Relaxed structures: RbKSe5

One point defect at a time was put into RbKSe5: K vacancy; Se vacancy (5-fold site); Rb interstitial. The perfect cell has 28 atoms. Its lattice was held, and the atoms relaxed.

RbKSe5 (Cm), relaxed in r2SCAN:
{"group": "Cm", "cell": {"a": 10.813, "b": 8.454, "c": 5.185, "beta": 115.76}, "sites": [["K", "2a", 0.37, 0, 0.7251], ["Rb", "2a", 0.0017, 0, 0.0045], ["Se", "2a", 0.1851, 0.5, 0.3647], ["Se", "4b", 0.1047, 0.2729, 0.6222], ["Se", "4b", 0.2665, 0.2699, 0.108]]}

A neutral K vacancy in RbKSe5 (Cm), 28-atom cell, relaxed in r2SCAN:
27
Lattice="2.3013 8.4539 -4.6458 2.3013 -8.4539 -4.6458 -10.8124 0 -0.1109" pbc="T T T"
Rb -6.171 0 -9.098
Se 0.345 0 -7.571
Se -6.591 -2.337 -6.485
Se -6.591 2.337 -6.485
Se -1.022 -1.886 -6.441
Se -1.022 1.886 -6.441
K 1.537 -4.276 -5.94
K 1.537 4.276 -5.94
Rb -3.138 -4.115 -4.775
Rb -8.497 0 -4.781
Rb -3.138 4.115 -4.775
Se -5.885 -6.149 -4.258
Se -5.885 6.149 -4.258
Se -0.492 -6.423 -4.172
Se -5.958 -2.274 -4.236
Se -0.466 -1.924 -4.166
Se -0.466 1.924 -4.166
Se -5.958 2.274 -4.236
Se -0.492 6.423 -4.172
Se -7.342 -4.086 -3.103
Se -7.342 4.086 -3.103
Se -1.906 0 -2.966
Se -8.773 -2.257 -1.879
Se -8.773 2.257 -1.879
Se -3.361 -1.927 -1.806
Se -3.361 1.927 -1.806
K -6.132 0 -1.245

A neutral K vacancy in RbKSe5 (Cm), 28-atom cell, relaxed in PBEsol:
27
Lattice="2.333 8.3884 -4.5841 2.333 -8.3884 -4.5841 -10.5278 0 0.1053" pbc="T T T"
Rb -5.799 0 -8.823
Se 0.481 0 -7.432
Se -6.293 -2.325 -6.272
Se -0.913 -1.89 -6.312
Se -0.913 1.89 -6.312
Se -6.293 2.325 -6.272
K 1.596 -4.244 -5.831
K 1.596 4.244 -5.831
Rb -2.937 -4.103 -4.582
Rb -2.937 4.103 -4.582
Rb -8.147 0 -4.519
Se -0.383 -6.409 -4.005
Se -5.638 -6.096 -3.966
Se -5.686 -2.273 -3.983
Se -0.346 -1.893 -4.009
Se -0.346 1.893 -4.009
Se -5.686 2.273 -3.983
Se -5.638 6.096 -3.966
Se -0.383 6.409 -4.005
Se -7.094 -4.132 -2.881
Se -1.796 0 -2.875
Se -7.094 4.132 -2.881
Se -8.531 -2.243 -1.687
Se -3.269 -1.908 -1.737
Se -3.269 1.908 -1.737
Se -8.531 2.243 -1.687
K -5.967 0 -1.153

A neutral K vacancy in RbKSe5 (Cm), 28-atom cell, relaxed in r2SCAN+D3(BJ):
27
Lattice="2.3031 8.3324 -4.5887 2.3031 -8.3324 -4.5887 -10.7116 0 -0.0555" pbc="T T T"
Rb -6.07 0 -9.002
Se 0.35 0 -7.467
Se -6.477 -2.274 -6.376
Se -1.051 -1.867 -6.362
Se -1.051 1.867 -6.362
Se -6.477 2.274 -6.376
K 1.545 -4.198 -5.873
K 1.545 4.198 -5.873
Rb -3.078 -4.082 -4.653
Rb -8.394 0 -4.662
Rb -3.078 4.082 -4.653
Se -0.435 -6.325 -4.078
Se -5.797 -6.094 -4.134
Se -5.844 -2.221 -4.127
Se -0.431 -1.916 -4.102
Se -0.431 1.916 -4.102
Se -5.844 2.221 -4.127
Se -5.797 6.094 -4.134
Se -0.435 6.325 -4.078
Se -7.244 -4.059 -3.016
Se -7.244 4.059 -3.016
Se -1.878 0 -2.918
Se -8.698 -2.215 -1.811
Se -3.341 -1.92 -1.762
Se -3.341 1.92 -1.762
Se -8.698 2.215 -1.811
K -6.075 0 -1.249

A neutral Se vacancy (5-fold site) in RbKSe5 (Cm), 28-atom cell, relaxed in r2SCAN:
27
Lattice="2.3013 8.4539 -4.6458 2.3013 -8.4539 -4.6458 -10.8124 0 -0.1109" pbc="T T T"
Se 0.097 0.167 -7.508
Se -6.567 -2.377 -6.588
Se -1.085 -1.921 -6.505
Se -1.143 1.924 -6.475
Se -6.438 2.267 -6.505
K 1.656 4.256 -6.053
K -3.903 -0.072 -5.946
K 1.539 -4.3 -5.838
Rb -3.093 4.335 -4.718
Rb 2.161 8.289 -4.656
Rb -3.14 -4.16 -4.562
Rb 2.259 0.039 -4.638
Se -5.95 -6.236 -4.319
Se -5.943 -2.288 -4.324
Se -0.303 2.275 -4.297
Se -0.444 -6.475 -4.181
Se -0.392 -2.054 -4.248
Se -5.807 2.271 -4.231
Se -5.861 6.22 -4.241
Se -7.343 -4.263 -3.076
Se -7.345 4.21 -3.05
Se -2.203 -0.147 -2.755
Se -8.809 2.305 -1.956
Se -8.744 -2.291 -1.884
Se -3.4 1.883 -1.799
Se -3.158 -1.86 -1.417
K -6.113 -0.062 -1.419

A neutral Se vacancy (5-fold site) in RbKSe5 (Cm), 28-atom cell, relaxed in PBEsol:
27
Lattice="2.333 8.3884 -4.5841 2.333 -8.3884 -4.5841 -10.5278 0 0.1053" pbc="T T T"
Se 0.316 0.196 -7.435
Se -0.978 1.906 -6.358
Se -6.284 -2.354 -6.291
Se -0.974 -1.912 -6.342
Se -6.206 2.254 -6.268
K 1.652 4.195 -5.844
K 1.58 -4.236 -5.728
K -3.688 -0.043 -5.728
Rb 2.217 8.218 -4.557
Rb -2.92 -4.16 -4.463
Rb -8.173 0.006 -4.503
Rb -2.86 4.33 -4.548
Se -5.719 -6.17 -4.063
Se -0.262 2.067 -4.083
Se -0.361 -6.473 -4.035
Se -5.617 -2.305 -4.013
Se -0.325 -1.955 -4.03
Se -5.55 2.293 -3.97
Se -5.589 6.154 -3.941
Se -7.086 -4.207 -2.861
Se -1.955 -0.169 -2.765
Se -7.088 4.191 -2.837
Se -3.282 1.916 -1.764
Se -8.615 2.29 -1.796
Se -8.523 -2.273 -1.674
Se -3.113 -1.826 -1.433
K -5.946 -0.015 -1.285

A neutral Se vacancy (5-fold site) in RbKSe5 (Cm), 28-atom cell, relaxed in r2SCAN+D3(BJ):
27
Lattice="2.3031 8.3324 -4.5887 2.3031 -8.3324 -4.5887 -10.7116 0 -0.0555" pbc="T T T"
Se 0.171 0.18 -7.44
Se -6.498 -2.323 -6.46
Se -1.056 -1.923 -6.397
Se -1.087 1.91 -6.381
Se -6.382 2.218 -6.391
K -3.832 -0.068 -5.874
K 1.638 4.195 -5.938
K 1.538 -4.223 -5.792
Rb 2.279 0.024 -4.592
Rb -3.017 4.273 -4.63
Rb 2.168 8.175 -4.587
Rb -3.077 -4.103 -4.498
Se -5.85 -6.165 -4.196
Se -5.836 -2.244 -4.207
Se -0.279 2.199 -4.181
Se -0.424 -6.377 -4.1
Se -0.376 -2.006 -4.131
Se -5.716 2.228 -4.126
Se -5.767 6.137 -4.128
Se -7.26 -4.197 -2.998
Se -7.257 4.146 -2.974
Se -2.136 -0.163 -2.741
Se -8.743 2.24 -1.884
Se -8.686 -2.24 -1.821
Se -3.375 1.897 -1.777
Se -3.144 -1.834 -1.38
K -6.059 -0.05 -1.391

A neutral Rb interstitial in RbKSe5 (Cm), 28-atom cell, relaxed in r2SCAN:
29
Lattice="2.3013 8.4539 -4.6458 2.3013 -8.4539 -4.6458 -10.8124 0 -0.1109" pbc="T T T"
Rb -6.101 0 -9.285
Se -2.144 0 -7.953
Rb 1.07 0 -7.105
Se -6.397 -2.188 -6.423
Se -6.397 2.188 -6.423
Se -1.454 -2.078 -6.28
Se -1.454 2.078 -6.28
K 1.672 -4.082 -6.106
K 1.672 4.082 -6.106
K -3.918 0 -5.406
Se -5.703 -6.442 -4.462
Rb -2.953 -4.44 -4.512
Rb -2.953 4.44 -4.512
Se -5.703 6.442 -4.462
Se 0.078 -6.069 -4.275
Se -0.171 -1.937 -4.266
Rb -8.154 0 -4.279
Se -0.171 1.937 -4.266
Se 0.078 6.069 -4.275
Se -5.734 -2.46 -4.168
Se -5.734 2.46 -4.168
Se -7.303 -4.156 -3.026
Se -7.303 4.156 -3.026
Se -1.655 0 -2.878
Se -8.771 -2.497 -2.08
Se -8.771 2.497 -2.08
Se -3.055 -1.94 -1.807
Se -3.055 1.94 -1.807
K -5.731 0 -1.665

A neutral Rb interstitial in RbKSe5 (Cm), 28-atom cell, relaxed in PBEsol:
29
Lattice="2.333 8.3884 -4.5841 2.333 -8.3884 -4.5841 -10.5278 0 0.1053" pbc="T T T"
Rb -5.732 0 -8.967
Se -2.02 0 -7.678
Rb 1.158 0 -6.938
Se -6.124 -2.2 -6.262
Se -6.124 2.2 -6.262
Se -1.316 -2.066 -6.165
Se -1.316 2.066 -6.165
K 1.747 -4.085 -5.925
K 1.747 4.085 -5.925
K -3.755 0 -5.175
Rb -2.765 -4.391 -4.402
Rb -2.765 4.391 -4.402
Se -5.525 -6.27 -4.173
Se -5.525 6.27 -4.173
Se 0.161 -6.046 -4.093
Se -0.049 -1.93 -4.091
Se -0.049 1.93 -4.091
Se 0.161 6.046 -4.093
Se -5.467 -2.449 -3.957
Rb -7.793 0 -4.01
Se -5.467 2.449 -3.957
Se -7.03 -4.214 -2.849
Se -1.5 0 -2.807
Se -7.03 4.214 -2.849
Se -8.523 -2.465 -1.916
Se -8.523 2.465 -1.916
Se -2.933 -1.942 -1.756
Se -2.933 1.942 -1.756
K -5.513 0 -1.445

A neutral Rb interstitial in RbKSe5 (Cm), 28-atom cell, relaxed in r2SCAN+D3(BJ):
29
Lattice="2.3031 8.3324 -4.5887 2.3031 -8.3324 -4.5887 -10.7116 0 -0.0555" pbc="T T T"
Rb -5.986 0 -9.148
Se -2.068 0 -7.795
Rb 1.127 0 -6.975
Se -6.321 -2.137 -6.323
Se -6.321 2.137 -6.323
Se -1.388 -2.065 -6.183
Se -1.388 2.065 -6.183
K 1.676 -4.022 -6.039
K 1.676 4.022 -6.039
K -3.863 0 -5.306
Rb -2.901 -4.384 -4.448
Rb -2.901 4.384 -4.448
Se -5.637 -6.32 -4.332
Se -5.637 6.32 -4.332
Se 0.096 -5.983 -4.211
Se -0.117 -1.934 -4.156
Rb -8.035 0 -4.162
Se -0.117 1.934 -4.156
Se 0.096 5.983 -4.211
Se -5.645 -2.42 -4.071
Se -5.645 2.42 -4.071
Se -7.223 -4.136 -2.952
Se -7.223 4.136 -2.952
Se -1.625 0 -2.841
Se -8.698 -2.457 -2.01
Se -8.698 2.457 -2.01
Se -3.048 -1.929 -1.798
Se -3.048 1.929 -1.798
K -5.699 0 -1.609
